Relaxed structures: Na2LiAu3

In Na2LiAu3, one Na atom in 12 was replaced by Mg, K or Ag. All runs used one cell of 36 atoms, in which the atoms and the lattice relaxed.

Na2LiAu3 (P63/mmc), relaxed in r2SCAN (our DFT code):
{"group": "P6_3/mmc", "cell": {"a": 5.554, "c": 8.638}, "sites": [["Au", "6h", 0.1679, 0.3358, 0.75], ["Li", "2a", 0, 0, 0], ["Na", "4f", "1/3", "2/3", 0.0689]]}

Na2LiAu3 (P63/mmc), relaxed in PBEsol (our DFT code):
{"group": "P6_3/mmc", "cell": {"a": 5.51, "c": 8.664}, "sites": [["Au", "6h", 0.1678, 0.3356, 0.75], ["Li", "2a", 0, 0, 0], ["Na", "4f", "1/3", "2/3", 0.0686]]}

Na2LiAu3 (P63/mmc), relaxed in GAM (VASP):
{"group": "P6_3/mmc", "cell": {"a": 5.836, "c": 8.832}, "sites": [["Au", "6h", 0.1683, 0.3365, 0.25], ["Li", "2a", 0, 0, 0], ["Na", "4f", "1/3", "2/3", 0.5662]]}

Na2LiAu3 (P63/mmc), relaxed in HSE06 (our DFT code):
{"group": "P6_3/mmc", "cell": {"a": 5.579, "c": 8.74}, "sites": [["Au", "6h", 0.1678, 0.3356, 0.75], ["Li", "2a", 0, 0, 0], ["Na", "4f", "1/3", "2/3", 0.0686]]}

Mg substituting for Na in Na2LiAu3 (P63/mmc), 1 in 12, relaxed in r2SCAN (our DFT code):
{"group": "R3", "cell": {"a": 9.606, "c": 25.804}, "sites": [["Au", "9b", 0, 0.8346, 0.7501], ["Au", "9b", 0.0001, 0.8347, 0.4169], ["Au", "9b", 0.0003, 0.4986, 0.9165], ["Au", "9b", 0.0034, 0.5006, 0.5849], ["Au", "9b", 0.1654, 0.1653, 0.0799], ["Au", "9b", 0.1674, 0.337, 0.585], ["Li", "9b", 0.0001, 0.6657, 0.0001], ["Li", "9b", 0.0015, 0.667, 0.8331], ["Mg", "3a", 0, 0, 0.9785], ["Na", "3a", 0, 0, 0.1886], ["Na", "3a", 0, 0, 0.3101], ["Na", "3a", 0, 0, 0.5234], ["Na", "3a", 0, 0, 0.6437], ["Na", "3a", 0, 0, 0.8549], ["Na", "9b", 0.0001, 0.3349, 0.0232], ["Na", "9b", 0.0003, 0.3329, 0.1439]]}

Mg substituting for Na in Na2LiAu3 (P63/mmc), 1 in 12, relaxed in PBEsol (our DFT code):
{"group": "R3", "cell": {"a": 9.528, "c": 25.887}, "sites": [["Au", "9b", 0.0002, 0.8345, 0.7501], ["Au", "9b", 0.0003, 0.4987, 0.9166], ["Au", "9b", 0.0032, 0.5006, 0.585], ["Au", "9b", 0.1654, 0.1653, 0.0798], ["Au", "9b", 0.1655, 0.1654, 0.4169], ["Au", "9b", 0.1674, 0.3368, 0.5851], ["Li", "9b", 0.0001, 0.6651, 0.0001], ["Li", "9b", 0.0015, 0.667, 0.8331], ["Mg", "3a", 0, 0, 0.9777], ["Na", "3a", 0, 0, 0.1886], ["Na", "3a", 0, 0, 0.3103], ["Na", "3a", 0, 0, 0.5233], ["Na", "3a", 0, 0, 0.6439], ["Na", "3a", 0, 0, 0.8547], ["Na", "9b", 0.0001, 0.3352, 0.0231], ["Na", "9b", 0.0003, 0.3329, 0.144]]}

Mg substituting for Na in Na2LiAu3 (P63/mmc), 1 in 12, relaxed in GAM (VASP):
{"group": "R3", "cell": {"a": 10.076, "c": 26.398}, "sites": [["Au", "9b", 0.0003, 0.4989, 0.9164], ["Au", "9b", 0.0014, 0.8358, 0.4164], ["Au", "9b", 0.0019, 0.4992, 0.5843], ["Au", "9b", 0.1653, 0.1642, 0.7501], ["Au", "9b", 0.1659, 0.3354, 0.5843], ["Au", "9b", 0.1661, 0.1658, 0.0811], ["Li", "9b", 0.0007, 0.6671, 0.833], ["Li", "9b", 0.0035, 0.667, 0.6665], ["Mg", "3a", 0, 0, 0.9817], ["Na", "3a", 0, 0, 0.1878], ["Na", "3a", 0, 0, 0.3111], ["Na", "3a", 0, 0, 0.5222], ["Na", "3a", 0, 0, 0.6447], ["Na", "3a", 0, 0, 0.8578], ["Na", "9b", 0.0001, 0.329, 0.0216], ["Na", "9b", 0.0006, 0.3337, 0.8112]]}

Mg substituting for Na in Na2LiAu3 (P63/mmc), 1 in 12, relaxed in HSE06 (our DFT code):
{"group": "R3", "cell": {"a": 9.645, "c": 26.1}, "sites": [["Au", "9b", 0.0001, 0.8347, 0.2536], ["Au", "9b", 0.0001, 0.8346, 0.9165], ["Au", "9b", 0.0039, 0.501, 0.0816], ["Au", "9b", 0.1655, 0.3337, 0.7501], ["Au", "9b", 0.1657, 0.1654, 0.5832], ["Au", "9b", 0.1674, 0.3368, 0.0816], ["Li", "9b", 0.0003, 0.6682, 0.167], ["Li", "9b", 0.0012, 0.6678, 0.6666], ["Mg", "3a", 0, 0, 0.355], ["Na", "3a", 0, 0, 0.0231], ["Na", "3a", 0, 0, 0.1448], ["Na", "3a", 0, 0, 0.4784], ["Na", "3a", 0, 0, 0.6894], ["Na", "3a", 0, 0, 0.8101], ["Na", "9b", 0.0007, 0.3338, 0.856], ["Na", "9b", 0.0017, 0.3334, 0.6435]]}

K substituting for Na in Na2LiAu3 (P63/mmc), 1 in 12, relaxed in r2SCAN (our DFT code):
{"group": "R3", "cell": {"a": 9.655, "c": 26.126}, "sites": [["Au", "9b", 0.0005, 0.835, 0.9166], ["Au", "9b", 0.005, 0.5012, 0.7515], ["Au", "9b", 0.1656, 0.1652, 0.5834], ["Au", "9b", 0.1658, 0.3335, 0.75], ["Au", "9b", 0.1664, 0.1663, 0.2473], ["Au", "9b", 0.1676, 0.3383, 0.418], ["K", "3a", 0, 0, 0.356], ["Li", "9b", 0.0022, 0.6685, 0.4999], ["Li", "9b", 0.0048, 0.6713, 0.6665], ["Na", "3a", 0, 0, 0.0229], ["Na", "3a", 0, 0, 0.1434], ["Na", "3a", 0, 0, 0.479], ["Na", "3a", 0, 0, 0.6898], ["Na", "3a", 0, 0, 0.8109], ["Na", "9b", 0.0003, 0.3335, 0.5231], ["Na", "9b", 0.0043, 0.3334, 0.6429]]}

K substituting for Na in Na2LiAu3 (P63/mmc), 1 in 12, relaxed in PBEsol (our DFT code):
{"group": "R3", "cell": {"a": 9.571, "c": 26.204}, "sites": [["Au", "9b", 0.0004, 0.8348, 0.9166], ["Au", "9b", 0.0041, 0.5009, 0.7513], ["Au", "9b", 0.1657, 0.1653, 0.5834], ["Au", "9b", 0.1657, 0.3334, 0.7502], ["Au", "9b", 0.1663, 0.1662, 0.2476], ["Au", "9b", 0.1674, 0.3375, 0.4178], ["K", "3a", 0, 0, 0.3557], ["Li", "9b", 0.002, 0.6683, 0.4999], ["Li", "9b", 0.0047, 0.6711, 0.6666], ["Na", "3a", 0, 0, 0.0229], ["Na", "3a", 0, 0, 0.1436], ["Na", "3a", 0, 0, 0.4788], ["Na", "3a", 0, 0, 0.6897], ["Na", "3a", 0, 0, 0.8111], ["Na", "9b", 0.0004, 0.3335, 0.5229], ["Na", "9b", 0.0037, 0.3334, 0.6431]]}

K substituting for Na in Na2LiAu3 (P63/mmc), 1 in 12, relaxed in GAM (VASP):
{"group": "R3", "cell": {"a": 10.166, "c": 26.66}, "sites": [["Au", "9b", 0.0005, 0.8354, 0.9165], ["Au", "9b", 0.0054, 0.5009, 0.7512], ["Au", "9b", 0.1652, 0.1648, 0.5835], ["Au", "9b", 0.1654, 0.3335, 0.7501], ["Au", "9b", 0.1663, 0.1661, 0.2474], ["Au", "9b", 0.1673, 0.3388, 0.4177], ["K", "3a", 0, 0, 0.3563], ["Li", "9b", 0.0003, 0.6644, 0.1663], ["Li", "9b", 0.0048, 0.6712, 0.6665], ["Na", "3a", 0, 0, 0.0219], ["Na", "3a", 0, 0, 0.1442], ["Na", "3a", 0, 0, 0.4806], ["Na", "3a", 0, 0, 0.6888], ["Na", "3a", 0, 0, 0.8117], ["Na", "9b", 0.0002, 0.3334, 0.5222], ["Na", "9b", 0.0052, 0.3337, 0.6441]]}

K substituting for Na in Na2LiAu3 (P63/mmc), 1 in 12, relaxed in HSE06 (our DFT code):
{"group": "R3", "cell": {"a": 9.696, "c": 26.449}, "sites": [["Au", "9b", 0.0005, 0.8348, 0.9166], ["Au", "9b", 0.005, 0.5013, 0.7515], ["Au", "9b", 0.1657, 0.1653, 0.5834], ["Au", "9b", 0.1658, 0.3334, 0.7501], ["Au", "9b", 0.1665, 0.1664, 0.2473], ["Au", "9b", 0.1678, 0.3384, 0.418], ["K", "3a", 0, 0, 0.3558], ["Li", "9b", 0.0022, 0.6684, 0.4999], ["Li", "9b", 0.0053, 0.6718, 0.6665], ["Na", "3a", 0, 0, 0.0229], ["Na", "3a", 0, 0, 0.1436], ["Na", "3a", 0, 0, 0.4793], ["Na", "3a", 0, 0, 0.6897], ["Na", "3a", 0, 0, 0.8111], ["Na", "9b", 0.0004, 0.3335, 0.523], ["Na", "9b", 0.0043, 0.3334, 0.6429]]}

Ag substituting for Na in Na2LiAu3 (P63/mmc), 1 in 12, relaxed in r2SCAN (our DFT code):
{"group": "R3", "cell": {"a": 9.596, "c": 25.783}, "sites": [["Ag", "3a", 0, 0, 0.9806], ["Au", "9b", 0, 0.8349, 0.0828], ["Au", "9b", 0.0006, 0.8349, 0.4162], ["Au", "9b", 0.0017, 0.4994, 0.5836], ["Au", "9b", 0.1656, 0.165, 0.7497], ["Au", "9b", 0.1659, 0.3334, 0.2505], ["Au", "9b", 0.166, 0.3346, 0.5832], ["Li", "9b", 0.0017, 0.6667, 0.8329], ["Li", "9b", 0.0085, 0.6672, 0.6664], ["Na", "3a", 0, 0, 0.1898], ["Na", "3a", 0, 0, 0.3103], ["Na", "3a", 0, 0, 0.5232], ["Na", "3a", 0, 0, 0.6437], ["Na", "3a", 0, 0, 0.8591], ["Na", "9b", 0.0001, 0.3337, 0.4769], ["Na", "9b", 0.004, 0.3373, 0.6888]]}

Ag substituting for Na in Na2LiAu3 (P63/mmc), 1 in 12, relaxed in PBEsol (our DFT code):
{"group": "R3", "cell": {"a": 9.516, "c": 25.827}, "sites": [["Ag", "3a", 0, 0, 0.9802], ["Au", "9b", 0, 0.8348, 0.0822], ["Au", "9b", 0.0006, 0.8348, 0.4162], ["Au", "9b", 0.0023, 0.4998, 0.5839], ["Au", "9b", 0.1657, 0.1651, 0.7498], ["Au", "9b", 0.1659, 0.3334, 0.2505], ["Au", "9b", 0.1664, 0.3353, 0.5836], ["Li", "9b", 0.0018, 0.6668, 0.8329], ["Li", "9b", 0.009, 0.6672, 0.6664], ["Na", "3a", 0, 0, 0.1896], ["Na", "3a", 0, 0, 0.3104], ["Na", "3a", 0, 0, 0.5232], ["Na", "3a", 0, 0, 0.6438], ["Na", "3a", 0, 0, 0.8588], ["Na", "9b", 0.0003, 0.3334, 0.8104], ["Na", "9b", 0.0039, 0.3371, 0.6887]]}

Ag substituting for Na in Na2LiAu3 (P63/mmc), 1 in 12, relaxed in GAM (VASP):
{"group": "R3", "cell": {"a": 10.079, "c": 26.39}, "sites": [["Ag", "3a", 0, 0, 0.3481], ["Au", "9b", 0.0001, 0.4994, 0.4165], ["Au", "9b", 0.0009, 0.8358, 0.5834], ["Au", "9b", 0.0012, 0.4986, 0.7505], ["Au", "9b", 0.1654, 0.3349, 0.4175], ["Au", "9b", 0.1656, 0.1647, 0.9175], ["Au", "9b", 0.1656, 0.1655, 0.2497], ["Li", "9b", 0.0004, 0.6668, 0.834], ["Li", "9b", 0.0007, 0.6756, 0.334], ["Na", "3a", 0, 0, 0.0221], ["Na", "3a", 0, 0, 0.1445], ["Na", "3a", 0, 0, 0.4712], ["Na", "3a", 0, 0, 0.6887], ["Na", "3a", 0, 0, 0.8116], ["Na", "9b", 0.0003, 0.327, 0.3124], ["Na", "9b", 0.0008, 0.3339, 0.1891]]}

Ag substituting for Na in Na2LiAu3 (P63/mmc), 1 in 12, relaxed in HSE06 (our DFT code):
{"group": "R3", "cell": {"a": 9.637, "c": 26.076}, "sites": [["Ag", "3a", 0, 0, 0.3531], ["Au", "9b", 0, 0.8347, 0.2506], ["Au", "9b", 0.0001, 0.4994, 0.4163], ["Au", "9b", 0.0006, 0.8348, 0.5836], ["Au", "9b", 0.0015, 0.4995, "1/12"], ["Au", "9b", 0.1659, 0.1653, 0.9171], ["Au", "9b", 0.1663, 0.3352, 0.0829], ["Li", "9b", 0.0002, 0.6683, 0.1671], ["Li", "9b", 0.0005, 0.6757, 0.3336], ["Na", "3a", 0, 0, 0.0229], ["Na", "3a", 0, 0, 0.1436], ["Na", "3a", 0, 0, 0.4743], ["Na", "3a", 0, 0, 0.6895], ["Na", "3a", 0, 0, 0.8102], ["Na", "9b", 0.0001, 0.3295, 0.3113], ["Na", "9b", 0.0003, 0.3335, 0.1896]]}
